Relaxed structures: RhPd

In RhPd, every Pd atom was replaced by Ag or Ir. Each began in the structure of RhPd, and the atoms and the lattice relaxed within its symmetry.

RhPd (P-3m1), relaxed in vdW-DF3-opt1 (Quantum ESPRESSO):
{"group": "P-3m1", "cell": {"a": 2.717, "c": 8.934}, "sites": [["Pd", "2d", "1/3", "2/3", 0.6293], ["Rh", "2d", "1/3", "2/3", 0.1186]]}

RhPd (P-3m1), relaxed in LDA (Quantum ESPRESSO):
{"group": "P-3m1", "cell": {"a": 2.685, "c": 8.836}, "sites": [["Pd", "2d", "1/3", "2/3", 0.6291], ["Rh", "2d", "1/3", "2/3", 0.119]]}

RhPd (P-3m1), relaxed in rSCAN (GPAW):
{"group": "P-3m1", "cell": {"a": 2.728, "c": 8.985}, "sites": [["Pd", "2d", "1/3", "2/3", 0.6295], ["Rh", "2d", "1/3", "2/3", 0.1182]]}

RhPd (P-3m1), relaxed in HSE06 (our DFT code):
{"group": "P-3m1", "cell": {"a": 2.703, "c": 9.024}, "sites": [["Pd", "2d", "1/3", "2/3", 0.6304], ["Rh", "2d", "1/3", "2/3", 0.1147]]}

RhAg (P-3m1), relaxed in r2SCAN (our DFT code):
{"group": "P-3m1", "cell": {"a": 2.767, "c": 9.303}, "sites": [["Ag", "2d", "1/3", "2/3", 0.6326], ["Rh", "2d", "1/3", "2/3", 0.111]]}

RhAg (P-3m1), relaxed in PBEsol (our DFT code):
{"group": "P-3m1", "cell": {"a": 2.745, "c": 9.213}, "sites": [["Ag", "2d", "1/3", "2/3", 0.6319], ["Rh", "2d", "1/3", "2/3", 0.112]]}

RhAg (P-3m1), relaxed in vdW-DF3-opt1 (Quantum ESPRESSO):
{"group": "P-3m1", "cell": {"a": 2.755, "c": 9.24}, "sites": [["Ag", "2d", "1/3", "2/3", 0.6317], ["Rh", "2d", "1/3", "2/3", 0.1124]]}

RhAg (P-3m1), relaxed in LDA (Quantum ESPRESSO):
{"group": "P-3m1", "cell": {"a": 2.722, "c": 9.13}, "sites": [["Ag", "2d", "1/3", "2/3", 0.6313], ["Rh", "2d", "1/3", "2/3", 0.1128]]}

RhAg (P-3m1), relaxed in rSCAN (GPAW):
{"group": "P-3m1", "cell": {"a": 2.774, "c": 9.318}, "sites": [["Ag", "2d", "1/3", "2/3", 0.6322], ["Rh", "2d", "1/3", "2/3", 0.1113]]}

RhAg (P-3m1), relaxed in HSE06 (our DFT code):
{"group": "P-3m1", "cell": {"a": 2.768, "c": 9.326}, "sites": [["Ag", "2d", "1/3", "2/3", 0.6342], ["Rh", "2d", "1/3", "2/3", 0.1085]]}

RhIr (P-3m1), relaxed in r2SCAN (our DFT code):
{"group": "P-3m1", "cell": {"a": 2.719, "c": 8.761}, "sites": [["Ir", "2d", "1/3", "2/3", 0.6253], ["Rh", "2d", "1/3", "2/3", 0.125]]}

RhIr (P-3m1), relaxed in PBEsol (our DFT code):
{"group": "P-3m1", "cell": {"a": 2.706, "c": 8.728}, "sites": [["Ir", "2d", "1/3", "2/3", 0.6255], ["Rh", "2d", "1/3", "2/3", 0.1248]]}

RhIr (P-3m1), relaxed in vdW-DF3-opt1 (Quantum ESPRESSO):
{"group": "P-3m1", "cell": {"a": 2.716, "c": 8.757}, "sites": [["Ir", "2d", "1/3", "2/3", 0.6255], ["Rh", "2d", "1/3", "2/3", 0.1248]]}

RhIr (P-3m1), relaxed in LDA (Quantum ESPRESSO):
{"group": "P-3m1", "cell": {"a": 2.692, "c": 8.679}, "sites": [["Ir", "2d", "1/3", "2/3", 0.6257], ["Rh", "2d", "1/3", "2/3", 0.1245]]}

RhIr (P-3m1), relaxed in rSCAN (GPAW):
{"group": "P-3m1", "cell": {"a": 2.722, "c": 8.782}, "sites": [["Ir", "2d", "1/3", "2/3", 0.6249], ["Rh", "2d", "1/3", "2/3", 0.1253]]}

RhIr (P-3m1), relaxed in HSE06 (our DFT code):
{"group": "P-3m1", "cell": {"a": 2.692, "c": 8.78}, "sites": [["Ir", "2d", "1/3", "2/3", 0.6247], ["Rh", "2d", "1/3", "2/3", 0.1257]]}

RhAg (P-3m1), held on the lattice of RhPd, relaxed in r2SCAN (our DFT code):
{"group": "P-3m1", "cell": {"a": 2.721, "c": 8.968}, "sites": [["Ag", "2d", "1/3", "2/3", 0.6303], ["Rh", "2d", "1/3", "2/3", 0.1139]]}

RhAg (P-3m1), held on the lattice of RhPd, relaxed in PBEsol (our DFT code):
{"group": "P-3m1", "cell": {"a": 2.704, "c": 8.896}, "sites": [["Ag", "2d", "1/3", "2/3", 0.6299], ["Rh", "2d", "1/3", "2/3", 0.1145]]}

RhAg (P-3m1), held on the lattice of RhPd, relaxed in vdW-DF3-opt1 (Quantum ESPRESSO):
{"group": "P-3m1", "cell": {"a": 2.717, "c": 8.935}, "sites": [["Ag", "2d", "1/3", "2/3", 0.6298], ["Rh", "2d", "1/3", "2/3", 0.1146]]}

RhAg (P-3m1), held on the lattice of RhPd, relaxed in LDA (Quantum ESPRESSO):
{"group": "P-3m1", "cell": {"a": 2.685, "c": 8.837}, "sites": [["Ag", "2d", "1/3", "2/3", 0.6296], ["Rh", "2d", "1/3", "2/3", 0.115]]}

RhAg (P-3m1), held on the lattice of RhPd, relaxed in rSCAN (GPAW):
{"group": "P-3m1", "cell": {"a": 2.728, "c": 8.985}, "sites": [["Ag", "2d", "1/3", "2/3", 0.63], ["Rh", "2d", "1/3", "2/3", 0.1141]]}

RhAg (P-3m1), held on the lattice of RhPd, relaxed in HSE06 (our DFT code):
{"group": "P-3m1", "cell": {"a": 2.703, "c": 9.024}, "sites": [["Ag", "2d", "1/3", "2/3", 0.6313], ["Rh", "2d", "1/3", "2/3", 0.1121]]}
